Relaxed structures: Fe10Ga5Sn

In Fe10Ga5Sn, every Sn atom was replaced by Al or Si. Each began in the structure of Fe10Ga5Sn, and the atoms and the lattice relaxed within its symmetry.

Fe10Ga5Sn (Immm), spin-polarized, relaxed in PBEsol (GPAW):
{"group": "Immm", "cell": {"a": 7.226, "b": 7.337, "c": 7.526}, "sites": [["Fe", "2a", 0, 0, 0], ["Fe", "2d", 0, 0.5, 0], ["Fe", "8m", 0.2483, 0, 0.2541], ["Fe", "8n", 0.2459, 0.2397, 0.5], ["Ga", "2c", 0, 0, 0.5], ["Ga", "8l", 0, 0.245, 0.2266], ["Sn", "2b", 0, 0.5, 0.5]]}

Fe10Ga5Sn (Immm), spin-polarized, relaxed in r2SCAN (VASP) (doubtful):
{"group": "Immm", "cell": {"a": 7.087, "b": 7.613, "c": 7.829}, "sites": [["Fe", "2a", 0, 0, 0], ["Fe", "2b", 0, 0.5, 0.5], ["Fe", "8l", 0, 0.2479, 0.2526], ["Fe", "8n", 0.242, 0.254, 0.5], ["Ga", "2c", 0, 0, 0.5], ["Ga", "8m", 0.2452, 0, 0.2296], ["Sn", "2d", 0, 0.5, 0]]}

Fe10AlGa5 (Immm), spin-polarized, relaxed in r2SCAN (VASP) (doubtful):
{"group": "Immm", "cell": {"a": 6.917, "b": 7.567, "c": 7.721}, "sites": [["Al", "2d", 0, 0.5, 0], ["Fe", "2a", 0, 0, 0], ["Fe", "2b", 0, 0.5, 0.5], ["Fe", "8l", 0, 0.2502, 0.2491], ["Fe", "8n", 0.2498, 0.2503, 0.5], ["Ga", "2c", 0, 0, 0.5], ["Ga", "8m", 0.2493, 0.5, 0.2619]]}

Fe10Ga5Si (Immm), spin-polarized, relaxed in PBEsol (GPAW):
{"group": "Immm", "cell": {"a": 6.127, "b": 7.81, "c": 7.817}, "sites": [["Fe", "2a", 0, 0, 0], ["Fe", "2d", 0, 0.5, 0], ["Fe", "8m", 0.24, 0.5, 0.2571], ["Fe", "8n", 0.2245, 0.2569, 0.5], ["Ga", "2c", 0, 0, 0.5], ["Ga", "8l", 0, 0.2457, 0.2276], ["Si", "2b", 0, 0.5, 0.5]]}
